Relaxed structures: BaMg2

Films of BaMg2 with (10-10) faces were cut to different thicknesses. Each has the bulk's composition, and bare surfaces. The in-plane lattice was held at the bulk's, and all atoms relaxed.

BaMg2 (P63/mmc), relaxed in LDA:
{"group": "P6_3/mmc", "cell": {"a": 6.452, "c": 10.283}, "sites": [["Ba", "4f", "1/3", "2/3", 0.0563], ["Mg", "2a", 0, 0, 0], ["Mg", "6h", 0.1623, 0.3246, 0.75]]}

The (10-10) surface of BaMg2 (P63/mmc), 5.6 Å film, relaxed in LDA:
12
Lattice="6.4523 0 0 0 10.2836 0 0 0 16.7242" pbc="T T F"
Ba 0 0.421 6.409
Mg 3.226 2.571 6.435
Ba 0 4.721 6.409
Mg 1.576 7.713 7.82
Mg 4.877 7.713 7.82
Mg 3.226 0 8.362
Mg 3.226 5.142 8.362
Mg 1.576 2.571 8.904
Mg 4.877 2.571 8.904
Ba 0 5.562 10.315
Mg 3.226 7.713 10.289
Ba 0 9.863 10.315

The (10-10) surface of BaMg2 (P63/mmc), 11.2 Å film, relaxed in LDA:
24
Lattice="6.4523 0 0 0 10.2836 0 0 0 22.3104" pbc="T T F"
Ba 0 0.494 6.499
Ba 0 4.647 6.499
Mg 3.226 2.571 6.685
Mg 1.643 7.713 7.648
Mg 4.809 7.713 7.648
Mg 3.226 5.163 8.379
Mg 3.226 10.262 8.379
Mg 1.586 2.571 9.219
Mg 4.866 2.571 9.219
Ba 0 5.718 10.295
Mg 3.226 7.713 10.289
Ba 0 9.708 10.295
Ba 3.226 0.576 12.015
Mg 0 2.571 12.022
Ba 3.226 4.566 12.015
Mg 1.64 7.713 13.092
Mg 4.812 7.713 13.092
Mg 0 0.021 13.931
Mg 0 5.121 13.931
Mg 1.583 2.571 14.662
Mg 4.869 2.571 14.662
Mg 0 7.713 15.625
Ba 3.226 5.636 15.812
Ba 3.226 9.789 15.812

The (10-10) surface of BaMg2 (P63/mmc), 16.8 Å film, relaxed in LDA:
36
Lattice="6.4523 0 0 0 10.2836 0 0 0 27.8966" pbc="T T F"
Ba 0 0.491 6.494
Ba 0 4.651 6.494
Mg 3.226 2.571 6.686
Mg 1.646 7.713 7.648
Mg 4.806 7.713 7.648
Mg 3.226 5.157 8.389
Mg 3.226 10.268 8.389
Mg 1.588 2.571 9.229
Mg 4.865 2.571 9.229
Ba 0 5.709 10.256
Mg 3.226 7.713 10.287
Ba 0 9.716 10.256
Ba 3.226 0.582 12.03
Ba 3.226 4.56 12.03
Mg 0 2.571 12.116
Mg 1.574 7.713 13.072
Mg 4.878 7.713 13.072
Mg 0 0 13.948
Mg 0 5.142 13.948
Mg 1.574 2.571 14.825
Mg 4.878 2.571 14.825
Mg 0 7.713 15.781
Ba 3.226 5.724 15.866
Ba 3.226 9.702 15.866
Ba 0 0.567 17.64
Mg 3.226 2.571 17.609
Ba 0 4.575 17.64
Mg 1.588 7.713 18.667
Mg 4.865 7.713 18.667
Mg 3.226 0.016 19.508
Mg 3.226 5.126 19.508
Mg 1.646 2.571 20.249
Mg 4.806 2.571 20.249
Mg 3.226 7.713 21.211
Ba 0 5.632 21.403
Ba 0 9.793 21.403
